Relaxed structures: CuIrS2

Films of CuIrS2 with (100) faces were cut to different thicknesses. Each has the bulk's composition, and bare surfaces. Indices refer to the conventional cell of the ordered crystal (C2/m). The in-plane lattice was held at the bulk's, and all atoms relaxed.

CuIrS2 (C2/m), relaxed in PBEsol (GPAW):
{"group": "C2/m", "cell": {"a": 12.005, "b": 3.557, "c": 6.267, "beta": 102.4}, "sites": [["Cu", "4i", 0.024, 0, 0.2945], ["Ir", "4i", 0.2444, 0, 0.2444], ["S", "4i", 0.145, 0.5, 0.3968], ["S", "4i", 0.1558, 0, 0.8682]]}

CuIrS2 (C2/m), relaxed in r2SCAN (VASP):
{"group": "C2/m", "cell": {"a": 12.194, "b": 3.571, "c": 6.308, "beta": 103.1}, "sites": [["Cu", "4i", 0.0246, 0, 0.2844], ["Ir", "4i", 0.2462, 0, 0.2447], ["S", "4i", 0.1442, 0.5, 0.3915], ["S", "4i", 0.1545, 0, 0.8676]]}

The (100) surface of CuIrS2 (C2/m), 5.8 Å film, relaxed in HSE06 (VASP):
8
Lattice="3.5664 0 0 0 6.2782 0 0 0 18.2738" pbc="T T F"
Cu 0 0.92 6.705
S 1.783 1.937 7.929
S 0 5.188 7.914
Ir 1.783 4.118 8.993
Ir 0 0.869 9.28
S 0 3.049 10.345
S 1.783 6.076 10.36
Cu 1.783 4.066 11.569

The (100) surface of CuIrS2 (C2/m), 5.8 Å film, relaxed in PBEsol (GPAW):
8
Lattice="3.5574 0 0 0 6.2666 0 0 0 18.2738" pbc="T T F"
Cu 0 0.952 6.788
S 1.779 1.943 7.917
S 0 5.199 7.914
Ir 1.779 4.125 8.949
Ir 0 0.852 9.325
S 0 3.034 10.357
S 1.779 6.044 10.36
Cu 1.779 4.025 11.485

The (100) surface of CuIrS2 (C2/m), 5.8 Å film, relaxed in r2SCAN (VASP):
8
Lattice="3.5723 0 0 0 6.3073 0 0 0 18.2738" pbc="T T F"
Cu 0 0.983 6.779
S 1.786 1.967 7.875
S 0 5.234 7.893
Ir 1.786 4.155 8.952
Ir 0 0.854 9.322
S 0 3.042 10.398
S 1.786 6.083 10.381
Cu 1.786 4.026 11.495

The (100) surface of CuIrS2 (C2/m), 11.7 Å film, relaxed in HSE06 (VASP):
16
Lattice="3.5664 0 0 0 6.2782 0 0 0 24.116" pbc="T T F"
Cu 0 3.172 6.695
S 1.783 2.172 7.798
S 0 5.137 7.892
Ir 0 1.013 8.98
Ir 1.783 4.176 9.117
S 1.783 0.026 10.157
S 0 2.988 10.281
Cu 1.783 3.324 11.785
Cu 1.783 0.37 12.331
S 0 0.707 13.835
S 1.783 3.668 13.96
Ir 1.783 5.796 14.999
Ir 0 2.681 15.136
S 0 4.836 16.224
S 1.783 1.522 16.318
Cu 0 0.522 17.421

The (100) surface of CuIrS2 (C2/m), 11.7 Å film, relaxed in PBEsol (GPAW):
16
Lattice="3.5574 0 0 0 6.2666 0 0 0 24.116" pbc="T T F"
Cu 0 3.081 6.856
S 1.779 2.113 7.878
S 0 5.035 8
Ir 0 0.925 9.035
Ir 1.779 4.095 9.217
S 1.779 6.228 10.219
S 0 2.863 10.369
Cu 1.779 3.176 11.787
Cu 1.779 0.511 12.329
S 0 0.825 13.747
S 1.779 3.726 13.897
Ir 1.779 5.859 14.899
Ir 0 2.763 15.081
S 0 4.919 16.116
S 1.779 1.575 16.238
Cu 0 0.606 17.26

The (100) surface of CuIrS2 (C2/m), 11.7 Å film, relaxed in r2SCAN (VASP):
16
Lattice="3.5723 0 0 0 6.3073 0 0 0 24.116" pbc="T T F"
Cu 0 3.129 6.818
S 1.786 2.137 7.807
S 0 5.106 7.927
Ir 0 0.951 9.027
Ir 1.786 4.149 9.162
S 1.786 6.279 10.214
S 0 2.92 10.358
Cu 1.786 3.251 11.778
Cu 1.786 0.46 12.338
S 0 0.792 13.758
S 1.786 3.74 13.902
Ir 1.786 5.87 14.954
Ir 0 2.761 15.089
S 0 4.912 16.189
S 1.786 1.574 16.309
Cu 0 0.582 17.298

The (100) surface of CuIrS2 (C2/m), 17.5 Å film, relaxed in HSE06 (VASP):
24
Lattice="3.5664 0 0 0 6.2782 0 0 0 29.9582" pbc="T T F"
Cu 0 3.255 6.6
S 1.783 2.25 7.697
S 0 5.222 7.787
Ir 0 1.094 8.883
Ir 1.783 4.258 9.012
S 1.783 0.106 10.059
S 0 3.073 10.18
Cu 1.783 3.467 11.674
Cu 1.783 0.397 12.244
S 0 0.773 13.756
S 1.783 3.784 13.849
Ir 1.783 5.894 14.947
Ir 0 2.786 15.011
S 0 4.897 16.109
S 1.783 1.629 16.202
Cu 0 2.005 17.715
Cu 0 5.213 18.284
S 1.783 5.607 19.779
S 0 2.296 19.9
Ir 0 4.422 20.946
Ir 1.783 1.308 21.075
S 1.783 3.459 22.171
S 0 0.152 22.261
Cu 1.783 5.426 23.358

The (100) surface of CuIrS2 (C2/m), 17.5 Å film, relaxed in PBEsol (GPAW):
24
Lattice="3.5574 0 0 0 6.2666 0 0 0 29.9582" pbc="T T F"
Cu 0 3.092 6.841
S 1.779 2.126 7.865
S 0 5.048 7.986
Ir 0 0.937 9.023
Ir 1.779 4.108 9.202
S 1.779 6.242 10.207
S 0 2.873 10.356
Cu 1.779 3.196 11.767
Cu 1.779 0.512 12.321
S 0 0.821 13.749
S 1.779 3.751 13.875
Ir 1.779 5.879 14.913
Ir 0 2.785 15.045
S 0 4.914 16.083
S 1.779 1.577 16.209
Cu 0 1.886 17.637
Cu 0 5.469 18.191
S 1.779 5.791 19.602
S 0 2.423 19.751
Ir 0 4.557 20.756
Ir 1.779 1.461 20.935
S 1.779 3.616 21.972
S 0 0.272 22.093
Cu 1.779 5.572 23.118

The (100) surface of CuIrS2 (C2/m), 17.5 Å film, relaxed in r2SCAN (VASP):
24
Lattice="3.5723 0 0 0 6.3073 0 0 0 29.9582" pbc="T T F"
Cu 0 3.178 6.766
S 1.786 2.182 7.753
S 0 5.153 7.876
Ir 0 0.996 8.977
Ir 1.786 4.195 9.109
S 1.786 0.016 10.164
S 0 2.964 10.308
Cu 1.786 3.309 11.72
Cu 1.786 0.48 12.294
S 0 0.812 13.724
S 1.786 3.79 13.845
Ir 1.786 5.915 14.934
Ir 0 2.806 15.024
S 0 4.931 16.114
S 1.786 1.601 16.235
Cu 0 1.934 17.664
Cu 0 5.412 18.238
S 1.786 5.757 19.65
S 0 2.397 19.794
Ir 0 4.526 20.849
Ir 1.786 1.417 20.981
S 1.786 3.568 22.082
S 0 0.232 22.205
Cu 1.786 5.543 23.192
